Relaxed structures: Sc2AsSe

In Sc2AsSe, a fraction x of the Se atoms was replaced by Te. Every composition used one cell of 12 atoms with 3 of these sites, and the atoms and the lattice relaxed.

Sc2AsSe (C2/m), relaxed in r2SCAN (our DFT code):
{"group": "C2/m", "cell": {"a": 6.687, "b": 3.863, "c": 6.733, "beta": 109.32}, "sites": [["As", "2a", 0, 0, 0], ["Sc", "4i", 0.2452, 0.5, 0.2353], ["Se", "2d", 0, 0.5, 0.5]]}

Sc2AsSe (C2/m), relaxed in PBEsol (our DFT code):
{"group": "C2/m", "cell": {"a": 6.612, "b": 3.819, "c": 6.646, "beta": 109.36}, "sites": [["As", "2a", 0, 0, 0], ["Sc", "4i", 0.2461, 0.5, 0.2378], ["Se", "2d", 0, 0.5, 0.5]]}

Sc2AsSe (C2/m), relaxed in HSE03 (our DFT code):
{"group": "C2/m", "cell": {"a": 6.672, "b": 3.855, "c": 6.718, "beta": 109.32}, "sites": [["As", "2a", 0, 0, 0], ["Sc", "4i", 0.2451, 0.5, 0.2352], ["Se", "2d", 0, 0.5, 0.5]]}

Sc2AsSe (C2/m), relaxed in HSE06 (our DFT code):
{"group": "C2/m", "cell": {"a": 6.665, "b": 3.852, "c": 6.716, "beta": 109.3}, "sites": [["As", "2a", 0, 0, 0], ["Sc", "4i", 0.245, 0.5, 0.2349], ["Se", "2d", 0, 0.5, 0.5]]}

Sc6As3TeSe2 (C2/m), relaxed in PBEsol (our DFT code):
{"group": "C2/m", "cell": {"a": 6.692, "b": 11.578, "c": 6.753, "beta": 109.32}, "sites": [["As", "2a", 0, 0, 0], ["As", "4g", 0, 0.3388, 0], ["Sc", "4i", 0.2416, 0, 0.7658], ["Sc", "8j", 0.2361, 0.1733, 0.2279], ["Se", "4h", 0, 0.168, 0.5], ["Te", "2d", 0, 0.5, 0.5]]}

Sc6As3TeSe2 (C2/m), relaxed in mBEEF (VASP):
{"group": "C2/m", "cell": {"a": 6.79, "b": 11.754, "c": 6.858, "beta": 109.23}, "sites": [["As", "2a", 0, 0, 0], ["As", "4g", 0, 0.3389, 0], ["Sc", "4i", 0.2434, 0, 0.7667], ["Sc", "8j", 0.2343, 0.1732, 0.2238], ["Se", "4h", 0, 0.1681, 0.5], ["Te", "2d", 0, 0.5, 0.5]]}

Sc6As3TeSe2 (C2/m), relaxed in HSE03 (our DFT code):
{"group": "C2/m", "cell": {"a": 6.755, "b": 11.691, "c": 6.824, "beta": 109.29}, "sites": [["As", "2a", 0, 0, 0], ["As", "4g", 0, 0.3382, 0], ["Sc", "4i", 0.2434, 0, 0.7687], ["Sc", "8j", 0.2358, 0.173, 0.2262], ["Se", "4h", 0, 0.1677, 0.5], ["Te", "2d", 0, 0.5, 0.5]]}

Sc6As3TeSe2 (C2/m), relaxed in HSE06 (our DFT code):
{"group": "C2/m", "cell": {"a": 6.749, "b": 11.681, "c": 6.821, "beta": 109.27}, "sites": [["As", "2a", 0, 0, 0], ["As", "4g", 0, 0.3382, 0], ["Sc", "4i", 0.2436, 0, 0.7689], ["Sc", "8j", 0.2357, 0.173, 0.226], ["Se", "4h", 0, 0.1677, 0.5], ["Te", "2d", 0, 0.5, 0.5]]}

Sc6As3Te2Se (C2/m), relaxed in PBEsol (our DFT code):
{"group": "C2/m", "cell": {"a": 6.758, "b": 11.693, "c": 6.862, "beta": 109.19}, "sites": [["As", "2a", 0, 0, 0], ["As", "4g", 0, 0.3282, 0], ["Sc", "4i", 0.2264, 0.5, 0.2188], ["Sc", "8j", 0.2483, 0.1602, 0.2241], ["Se", "2d", 0, 0.5, 0.5], ["Te", "4h", 0, 0.1653, 0.5]]}

Sc2AsTe (C2/m), relaxed in HSE03 (our DFT code):
{"group": "C2/m", "cell": {"a": 6.874, "b": 3.971, "c": 7.049, "beta": 108.97}, "sites": [["As", "2a", 0, 0, 0], ["Sc", "4i", 0.2379, 0.5, 0.2137], ["Te", "2d", 0, 0.5, 0.5]]}
